Relaxed structures: CsKC2

Films of CsKC2 with (010) faces were cut to different thicknesses. Each has the bulk's composition, and bare surfaces. The in-plane lattice was held at the bulk's, and all atoms relaxed.

The (010) surface of CsKC2 (Pnma), 5.9 Å film, relaxed in HSE06:
16
Lattice="9.0002 0 0 0 8.2894 0 0 0 17.1922" pbc="T T F"
Cs 7.464 0.361 6.82
Cs 6.036 4.505 6.82
K 3.26 0.923 7.181
K 1.24 5.067 7.181
C 0.735 2.323 7.316
C 3.765 6.468 7.316
C 0.939 2.15 8.543
C 3.561 6.295 8.543
C 5.439 1.995 8.649
C 8.062 6.139 8.649
C 5.235 1.821 9.876
C 8.265 5.966 9.876
K 7.76 3.222 10.011
K 5.74 7.367 10.011
Cs 2.964 3.784 10.372
Cs 1.536 7.929 10.372

The (010) surface of CsKC2 (Pnma), 5.9 Å film, relaxed in PBEsol:
16
Lattice="8.8684 0 0 0 8.112 0 0 0 17.1922" pbc="T T F"
Cs 7.139 0.253 6.871
Cs 6.164 4.308 6.871
K 3.136 0.978 7.159
C 0.473 2.365 7.237
K 1.299 5.034 7.159
C 3.961 6.421 7.237
C 0.813 2.102 8.428
C 3.621 6.158 8.428
C 5.247 1.954 8.764
C 8.055 6.01 8.764
C 4.908 1.691 9.955
K 7.57 3.078 10.033
C 8.395 5.747 9.955
K 5.733 7.134 10.033
Cs 2.705 3.803 10.322
Cs 1.729 7.859 10.322

The (010) surface of CsKC2 (Pnma), 5.9 Å film, relaxed in r2SCAN:
16
Lattice="8.8623 0 0 0 8.2528 0 0 0 17.1922" pbc="T T F"
Cs 7.08 0.2 6.895
Cs 6.213 4.327 6.895
K 3.101 1.006 7.103
C 0.448 2.438 7.145
K 1.33 5.133 7.103
C 3.983 6.565 7.145
C 0.731 2.16 8.341
C 3.7 6.287 8.341
C 5.162 1.966 8.852
C 8.131 6.093 8.852
C 4.879 1.688 10.047
C 8.414 5.815 10.047
K 7.533 3.12 10.089
K 5.761 7.247 10.089
Cs 2.649 3.926 10.297
Cs 1.782 8.053 10.297

The (010) surface of CsKC2 (Pnma), 8.8 Å film, relaxed in HSE06:
24
Lattice="9.0002 0 0 0 8.2894 0 0 0 20.1183" pbc="T T F"
C 0.083 2.607 7.028
C 4.418 6.752 7.028
K 3.424 1.075 7.102
K 1.076 5.219 7.102
Cs 7.304 0.047 7.2
Cs 6.197 4.192 7.2
C 0.998 2.257 7.815
C 3.502 6.402 7.815
C 5.385 1.817 9.43
C 8.116 5.962 9.43
K 8.199 2.977 10.059
Cs 2.908 3.917 10.059
K 5.301 7.121 10.059
Cs 1.592 8.062 10.059
C 5.385 1.817 10.688
C 8.116 5.962 10.688
C 0.998 2.257 12.303
C 3.502 6.402 12.303
Cs 7.304 0.047 12.918
Cs 6.197 4.192 12.918
K 3.424 1.075 13.016
K 1.076 5.219 13.016
C 0.083 2.607 13.091
C 4.418 6.752 13.091

The (010) surface of CsKC2 (Pnma), 8.8 Å film, relaxed in PBEsol:
24
Lattice="8.8684 0 0 0 8.112 0 0 0 20.1183" pbc="T T F"
C 0.088 2.536 7.031
C 4.346 6.592 7.031
K 3.374 1.071 7.111
K 1.06 5.127 7.111
Cs 7.178 0.036 7.247
Cs 6.125 4.092 7.247
C 0.989 2.226 7.864
C 3.445 6.282 7.864
C 5.319 1.77 9.426
C 7.984 5.826 9.426
K 8.093 2.899 10.059
Cs 2.871 3.839 10.059
K 5.21 6.955 10.059
Cs 1.563 7.895 10.059
C 5.319 1.77 10.693
C 7.984 5.826 10.693
C 0.989 2.226 12.255
C 3.445 6.282 12.255
Cs 7.178 0.036 12.872
Cs 6.125 4.092 12.872
K 3.374 1.071 13.007
K 1.06 5.127 13.007
C 0.088 2.536 13.088
C 4.346 6.592 13.088

The (010) surface of CsKC2 (Pnma), 8.8 Å film, relaxed in r2SCAN:
24
Lattice="8.8623 0 0 0 8.2528 0 0 0 20.1183" pbc="T T F"
C 0.127 2.585 6.905
C 4.304 6.712 6.905
K 3.339 1.09 7.045
K 1.092 5.217 7.045
Cs 7.186 0.022 7.189
Cs 6.107 4.148 7.189
C 0.936 2.278 7.818
C 3.495 6.404 7.818
C 5.276 1.78 9.429
C 8.018 5.907 9.429
K 8.06 2.945 10.059
Cs 2.822 3.943 10.059
K 5.234 7.072 10.059
Cs 1.609 8.07 10.059
C 5.276 1.78 10.689
C 8.018 5.907 10.689
C 0.936 2.278 12.3
C 3.495 6.404 12.3
Cs 7.186 0.022 12.929
Cs 6.107 4.148 12.929
K 3.339 1.09 13.074
K 1.092 5.217 13.074
C 0.127 2.585 13.214
C 4.304 6.712 13.214

The (010) surface of CsKC2 (Pnma), 11.7 Å film, relaxed in PBEsol:
32
Lattice="8.8684 0 0 0 8.112 0 0 0 23.0444" pbc="T T F"
K 3.304 1.029 7.102
C 0.188 2.457 7.062
K 1.13 5.085 7.102
C 4.246 6.513 7.062
Cs 7.12 0.046 7.172
Cs 6.183 4.102 7.172
C 0.984 2.203 8.013
C 3.45 6.259 8.013
C 5.278 1.792 9.239
C 8.025 5.848 9.239
K 8.065 2.908 10.099
K 5.238 6.964 10.099
Cs 2.859 3.847 10.16
Cs 1.576 7.903 10.16
C 5.326 1.767 10.505
C 7.977 5.823 10.505
C 0.892 2.289 12.54
C 3.543 6.345 12.54
Cs 7.293 0.209 12.885
K 3.63 1.148 12.946
Cs 6.01 4.265 12.885
K 0.804 5.204 12.946
C 0.844 2.264 13.805
C 3.59 6.32 13.805
C 5.418 1.853 15.031
C 7.884 5.909 15.031
K 7.738 3.027 15.942
Cs 2.685 4.01 15.872
K 5.565 7.083 15.942
Cs 1.749 8.066 15.872
C 4.622 1.599 15.982
C 8.68 5.655 15.982

The (010) surface of CsKC2 (Pnma), 14.6 Å film, relaxed in HSE06:
40
Lattice="9.0002 0 0 0 8.2894 0 0 0 25.9706" pbc="T T F"
C 0.127 2.586 6.998
C 4.373 6.73 6.998
Cs 7.281 0.068 7.139
K 3.391 1.069 7.069
Cs 6.219 4.213 7.139
K 1.109 5.214 7.069
C 0.994 2.259 7.847
C 3.506 6.404 7.847
C 5.364 1.842 9.319
C 8.136 5.987 9.319
K 8.186 2.994 10.016
K 5.314 7.139 10.016
Cs 2.908 3.937 10.09
Cs 1.592 8.082 10.09
C 5.438 1.821 10.574
C 8.062 5.966 10.574
C 0.902 2.305 12.357
C 3.598 6.45 12.357
Cs 7.39 0.178 12.985
K 3.691 1.135 12.985
Cs 6.11 4.323 12.985
K 0.809 5.28 12.985
C 0.902 2.305 13.613
C 3.598 6.45 13.613
C 5.438 1.821 15.396
C 8.062 5.966 15.396
Cs 2.908 3.937 15.88
Cs 1.592 8.082 15.88
K 8.186 2.994 15.955
K 5.314 7.139 15.955
C 5.364 1.842 16.652
C 8.136 5.987 16.652
C 0.994 2.259 18.123
C 3.506 6.404 18.123
Cs 7.281 0.068 18.832
Cs 6.219 4.213 18.832
K 3.391 1.069 18.902
K 1.109 5.214 18.902
C 0.127 2.586 18.973
C 4.373 6.73 18.973

The (010) surface of CsKC2 (Pnma), 14.6 Å film, relaxed in PBEsol:
40
Lattice="8.8684 0 0 0 8.112 0 0 0 25.9706" pbc="T T F"
C 0.127 2.517 7.047
C 4.307 6.573 7.047
K 3.346 1.065 7.108
K 1.088 5.121 7.108
Cs 7.158 0.053 7.216
Cs 6.144 4.109 7.216
C 0.988 2.22 7.926
C 3.446 6.276 7.926
C 5.286 1.797 9.347
C 8.017 5.853 9.347
K 8.068 2.92 10.055
Cs 2.858 3.858 10.121
K 5.235 6.976 10.055
Cs 1.576 7.914 10.121
C 5.363 1.788 10.612
C 7.94 5.844 10.612
C 0.89 2.255 12.353
C 3.544 6.311 12.353
Cs 7.277 0.171 12.985
K 3.634 1.126 12.985
Cs 6.026 4.227 12.985
K 0.8 5.182 12.985
C 0.89 2.255 13.618
C 3.544 6.311 13.618
C 5.363 1.788 15.359
C 7.94 5.844 15.359
Cs 2.858 3.858 15.85
Cs 1.576 7.914 15.85
K 8.068 2.92 15.915
K 5.235 6.976 15.915
C 5.286 1.797 16.623
C 8.017 5.853 16.623
C 0.988 2.22 18.045
C 3.446 6.276 18.045
Cs 7.158 0.053 18.755
Cs 6.144 4.109 18.755
K 3.346 1.065 18.863
C 0.127 2.517 18.924
K 1.088 5.121 18.863
C 4.307 6.573 18.924

The (010) surface of CsKC2 (Pnma), 14.6 Å film, relaxed in r2SCAN:
40
Lattice="8.8623 0 0 0 8.2528 0 0 0 25.9706" pbc="T T F"
C 0.172 2.559 6.868
C 4.259 6.685 6.868
K 3.309 1.081 6.986
K 1.122 5.207 6.986
Cs 7.165 0.038 7.097
Cs 6.129 4.164 7.097
C 0.94 2.277 7.825
C 3.491 6.403 7.825
C 5.245 1.807 9.288
C 8.048 5.934 9.288
K 8.031 2.965 9.99
K 5.263 7.092 9.99
Cs 2.813 3.973 10.077
Cs 1.618 8.099 10.077
C 5.308 1.797 10.547
C 7.986 5.923 10.547
C 0.834 2.318 12.356
C 3.597 6.444 12.356
Cs 7.224 0.117 12.985
K 3.601 1.159 12.985
Cs 6.07 4.243 12.985
K 0.83 5.286 12.985
C 0.834 2.318 13.615
C 3.597 6.444 13.615
C 5.308 1.797 15.423
C 7.986 5.923 15.423
Cs 2.813 3.973 15.894
Cs 1.618 8.099 15.894
K 8.031 2.965 15.981
K 5.263 7.092 15.981
C 5.245 1.807 16.682
C 8.048 5.934 16.682
C 0.94 2.277 18.145
C 3.491 6.403 18.145
Cs 7.165 0.038 18.873
Cs 6.129 4.164 18.873
K 3.309 1.081 18.985
K 1.122 5.207 18.985
C 0.172 2.559 19.102
C 4.259 6.685 19.102
